Relaxed structures: NaLiNb2O6

In NaLiNb2O6, one Li atom in 4 was replaced by Mg, Zn or Pb. All runs used one cell of 40 atoms, in which the atoms and the lattice relaxed.

Mg substituting for Li in NaLiNb2O6 (R3), 1 in 4, relaxed in PBEsol (Quantum ESPRESSO):
{"group": "R3", "cell": {"a": 10.673, "c": 13.795}, "sites": [["Li", "9b", 0.1671, 0.3377, 0.1169], ["Mg", "3a", 0, 0, 0.7838], ["Na", "3a", 0, 0, 0.2602], ["Na", "9b", 0.0004, 0.499, 0.2588], ["Nb", "3a", 0, 0, 0.4952], ["Nb", "3a", 0, 0, 0.9973], ["Nb", "9b", 0.0013, 0.5002, 0.9977], ["Nb", "9b", 0.1674, 0.8306, 0.8271], ["O", "9b", 0.0002, 0.8123, 0.7366], ["O", "9b", 0.0008, 0.3017, 0.7367], ["O", "9b", 0.0034, 0.2142, 0.2348], ["O", "9b", 0.004, 0.7118, 0.2343], ["O", "9b", 0.0297, 0.8634, 0.402], ["O", "9b", 0.0409, 0.1596, 0.8984], ["O", "9b", 0.1685, 0.137, 0.0699], ["O", "9b", 0.1711, 0.0469, 0.566]]}

Zn substituting for Li in NaLiNb2O6 (R3), 1 in 4, relaxed in PBEsol (Quantum ESPRESSO):
{"group": "R3", "cell": {"a": 10.672, "c": 13.773}, "sites": [["Li", "9b", 0.1671, 0.3362, 0.1159], ["Na", "3a", 0, 0, 0.2587], ["Na", "9b", 0.1658, 0.3336, 0.5913], ["Nb", "3a", 0, 0, 0.4955], ["Nb", "3a", 0, 0, 0.9949], ["Nb", "9b", 0.002, 0.4998, 0.9974], ["Nb", "9b", 0.1677, 0.8302, 0.8269], ["O", "9b", 0.0006, 0.302, 0.7374], ["O", "9b", 0.0035, 0.2141, 0.2355], ["O", "9b", 0.0047, 0.712, 0.2346], ["O", "9b", 0.0295, 0.8627, 0.4023], ["O", "9b", 0.0429, 0.1625, 0.9015], ["O", "9b", 0.148, 0.6667, 0.4039], ["O", "9b", 0.169, 0.1369, 0.0707], ["O", "9b", 0.171, 0.0464, 0.5662], ["Zn", "3a", 0, 0, 0.7742]]}

Pb substituting for Li in NaLiNb2O6 (R3), 1 in 4, relaxed in PBEsol (Quantum ESPRESSO):
{"group": "R3", "cell": {"a": 10.929, "c": 13.75}, "sites": [["Li", "9b", 0.1652, 0.8177, 0.1227], ["Na", "3a", 0, 0, 0.2512], ["Na", "9b", 0.1684, 0.8304, 0.5875], ["Nb", "3a", 0, 0, 0.4994], ["Nb", "3a", 0, 0, 0.9923], ["Nb", "9b", 0.0108, 0.5064, 0.9984], ["Nb", "9b", 0.1705, 0.8292, 0.8266], ["O", "9b", 0.0032, 0.2154, 0.238], ["O", "9b", 0.0056, 0.779, 0.7334], ["O", "9b", 0.0081, 0.7241, 0.2308], ["O", "9b", 0.0312, 0.8699, 0.4063], ["O", "9b", 0.0487, 0.3749, 0.4088], ["O", "9b", 0.0551, 0.1662, 0.8999], ["O", "9b", 0.1665, 0.1158, 0.0692], ["O", "9b", 0.1689, 0.0493, 0.5729], ["Pb", "3a", 0, 0, 0.7489]]}
